Relaxed structures: Ru2B3

In Ru2B3, one B atom in 24 (6-fold site) was replaced by Cl or Br. All runs used one cell of 40 atoms, in which the atoms and the lattice relaxed.

Ru2B3 (P63/mmc), relaxed in r2SCAN+SOC:
{"group": "P6_3/mmc", "cell": {"a": 2.91, "c": 12.76}, "sites": [["B", "2c", "1/3", "2/3", 0.25], ["B", "4f", "1/3", "2/3", 0.0308], ["Ru", "4f", "1/3", "2/3", 0.6399]]}

Cl substituting for B (6-fold site) in Ru2B3 (P63/mmc), 1 in 24, relaxed in r2SCAN:
{"group": "P-6m2", "cell": {"a": 5.898, "c": 12.779}, "sites": [["B", "1f", "2/3", "1/3", 0.5], ["B", "2g", 0, 0, 0.2213], ["B", "2i", "2/3", "1/3", 0.2837], ["B", "3j", 0.5024, 0.0047, 0], ["B", "3k", 0.1662, 0.3324, 0.5], ["B", "6n", 0.0002, 0.5001, 0.2223], ["B", "6n", 0.1662, 0.3323, 0.2836], ["Cl", "1a", 0, 0, 0], ["Ru", "2g", 0, 0, 0.3908], ["Ru", "2i", "2/3", "1/3", 0.1115], ["Ru", "6n", 0.0003, 0.5002, 0.3905], ["Ru", "6n", 0.1734, 0.3468, 0.1134]]}

Cl substituting for B (6-fold site) in Ru2B3 (P63/mmc), 1 in 24, relaxed in PBEsol:
{"group": "P-6m2", "cell": {"a": 5.858, "c": 12.765}, "sites": [["B", "1f", "2/3", "1/3", 0.5], ["B", "2g", 0, 0, 0.2211], ["B", "2i", "2/3", "1/3", 0.2837], ["B", "3j", 0.5023, 0.0046, 0], ["B", "3k", 0.1662, 0.3324, 0.5], ["B", "6n", 0.1663, 0.3326, 0.2836], ["B", "6n", 0.5001, 0.0002, 0.2223], ["Cl", "1a", 0, 0, 0], ["Ru", "2g", 0, 0, 0.3909], ["Ru", "2i", "2/3", "1/3", 0.1115], ["Ru", "6n", 0.0003, 0.5002, 0.3907], ["Ru", "6n", 0.173, 0.346, 0.1135]]}

Cl substituting for B (6-fold site) in Ru2B3 (P63/mmc), 1 in 24, relaxed in r2SCAN+SOC:
{"group": "P-6m2", "cell": {"a": 5.897, "c": 12.786}, "sites": [["B", "1f", "2/3", "1/3", 0.5], ["B", "2g", 0, 0, 0.2215], ["B", "2i", "2/3", "1/3", 0.2836], ["B", "3j", 0.5024, 0.0047, 0], ["B", "3k", 0.1662, 0.3324, 0.5], ["B", "6n", 0.0002, 0.5001, 0.2225], ["B", "6n", 0.1662, 0.3324, 0.2836], ["Cl", "1a", 0, 0, 0], ["Ru", "2g", 0, 0, 0.3909], ["Ru", "2i", "2/3", "1/3", 0.1115], ["Ru", "6n", 0.0003, 0.5002, 0.3906], ["Ru", "6n", 0.1734, 0.3468, 0.1137]]}

Cl substituting for B (6-fold site) in Ru2B3 (P63/mmc), 1 in 24, relaxed in HISS:
{"group": "P-6m2", "cell": {"a": 5.836, "c": 12.659}, "sites": [["B", "1f", "2/3", "1/3", 0.5], ["B", "2g", 0, 0, 0.2204], ["B", "2i", "2/3", "1/3", 0.2855], ["B", "3j", 0.5029, 0.0059, 0], ["B", "3k", 0.1663, 0.3326, 0.5], ["B", "6n", 0.0008, 0.5004, 0.2211], ["B", "6n", 0.1661, 0.3322, 0.2851], ["Cl", "1a", 0, 0, 0], ["Ru", "2g", 0, 0, 0.3906], ["Ru", "2i", "2/3", "1/3", 0.1118], ["Ru", "6n", 0.0001, 0.5, 0.3902], ["Ru", "6n", 0.1712, 0.3424, 0.1129]]}

Cl substituting for B (6-fold site) in Ru2B3 (P63/mmc), 1 in 24, relaxed in HSE06:
{"group": "P-6m2", "cell": {"a": 5.864, "c": 12.69}, "sites": [["B", "1f", "2/3", "1/3", 0.5], ["B", "2g", 0, 0, 0.2203], ["B", "2i", "2/3", "1/3", 0.285], ["B", "3j", 0.5026, 0.0052, 0], ["B", "3k", 0.1663, 0.3325, 0.5], ["B", "6n", 0.0003, 0.5002, 0.2211], ["B", "6n", 0.1661, 0.3322, 0.2847], ["Cl", "1a", 0, 0, 0], ["Ru", "2g", 0, 0, 0.3906], ["Ru", "2i", "2/3", "1/3", 0.1116], ["Ru", "6n", 0.0002, 0.5001, 0.3902], ["Ru", "6n", 0.1722, 0.3443, 0.1128]]}

Br substituting for B (6-fold site) in Ru2B3 (P63/mmc), 1 in 24, relaxed in r2SCAN:
{"group": "P-6m2", "cell": {"a": 5.92, "c": 12.833}, "sites": [["B", "1f", "2/3", "1/3", 0.5], ["B", "2g", 0, 0, 0.2224], ["B", "2i", "2/3", "1/3", 0.2847], ["B", "3j", 0.5024, 0.0049, 0], ["B", "3k", 0.1662, 0.3324, 0.5], ["B", "6n", 0.1662, 0.3324, 0.2851], ["B", "6n", 0.5005, 0.001, 0.2243], ["Br", "1a", 0, 0, 0], ["Ru", "2g", 0, 0, 0.3913], ["Ru", "2i", "2/3", "1/3", 0.1122], ["Ru", "6n", 0.0002, 0.5001, 0.3912], ["Ru", "6n", 0.1761, 0.3522, 0.116]]}

Br substituting for B (6-fold site) in Ru2B3 (P63/mmc), 1 in 24, relaxed in PBEsol:
{"group": "P-6m2", "cell": {"a": 5.879, "c": 12.83}, "sites": [["B", "1f", "2/3", "1/3", 0.5], ["B", "2g", 0, 0, 0.2223], ["B", "2i", "2/3", "1/3", 0.2847], ["B", "3j", 0.5023, 0.0045, 0], ["B", "3k", 0.1662, 0.3324, 0.5], ["B", "6n", 0.1663, 0.3326, 0.2852], ["B", "6n", 0.5007, 0.0015, 0.2244], ["Br", "1a", 0, 0, 0], ["Ru", "2g", 0, 0, 0.3915], ["Ru", "2i", "2/3", "1/3", 0.1122], ["Ru", "6n", 0.0002, 0.5001, 0.3914], ["Ru", "6n", 0.1758, 0.3515, 0.1164]]}

Br substituting for B (6-fold site) in Ru2B3 (P63/mmc), 1 in 24, relaxed in r2SCAN+SOC:
{"group": "P-6m2", "cell": {"a": 5.918, "c": 12.84}, "sites": [["B", "1f", "2/3", "1/3", 0.5], ["B", "2g", 0, 0, 0.2225], ["B", "2i", "2/3", "1/3", 0.2846], ["B", "3j", 0.5024, 0.0049, 0], ["B", "3k", 0.1662, 0.3324, 0.5], ["B", "6n", 0.1662, 0.3324, 0.2851], ["B", "6n", 0.5005, 0.001, 0.2244], ["Br", "1a", 0, 0, 0], ["Ru", "2g", 0, 0, 0.3914], ["Ru", "2i", "2/3", "1/3", 0.1122], ["Ru", "6n", 0.0001, 0.5001, 0.3912], ["Ru", "6n", 0.176, 0.3521, 0.1162]]}

Br substituting for B (6-fold site) in Ru2B3 (P63/mmc), 1 in 24, relaxed in HISS:
{"group": "P-6m2", "cell": {"a": 5.855, "c": 12.724}, "sites": [["B", "1f", "2/3", "1/3", 0.5], ["B", "2g", 0, 0, 0.2216], ["B", "2i", "2/3", "1/3", 0.2864], ["B", "3j", 0.5027, 0.0054, 0], ["B", "3k", 0.1663, 0.3326, 0.5], ["B", "6n", 0.1662, 0.3324, 0.2866], ["B", "6n", 0.5001, 0.0003, 0.2232], ["Br", "1a", 0, 0, 0], ["Ru", "2g", 0, 0, 0.3911], ["Ru", "2i", "2/3", "1/3", 0.1126], ["Ru", "6n", 0.1736, 0.3472, 0.1156], ["Ru", "6n", 0.5, 0.0001, 0.3909]]}

Br substituting for B (6-fold site) in Ru2B3 (P63/mmc), 1 in 24, relaxed in HSE06:
{"group": "P-6m2", "cell": {"a": 5.889, "c": 12.737}, "sites": [["B", "1f", "2/3", "1/3", 0.5], ["B", "2g", 0, 0, 0.221], ["B", "2i", "2/3", "1/3", 0.2859], ["B", "3j", 0.5028, 0.0056, 0], ["B", "3k", 0.1662, 0.3324, 0.5], ["B", "6n", 0.1662, 0.3323, 0.2859], ["B", "6n", 0.5004, 0.0009, 0.2229], ["Br", "1a", 0, 0, 0], ["Ru", "2g", 0, 0, 0.3909], ["Ru", "2i", "2/3", "1/3", 0.1122], ["Ru", "6n", 0.0001, 0.5, 0.3908], ["Ru", "6n", 0.1749, 0.3498, 0.115]]}
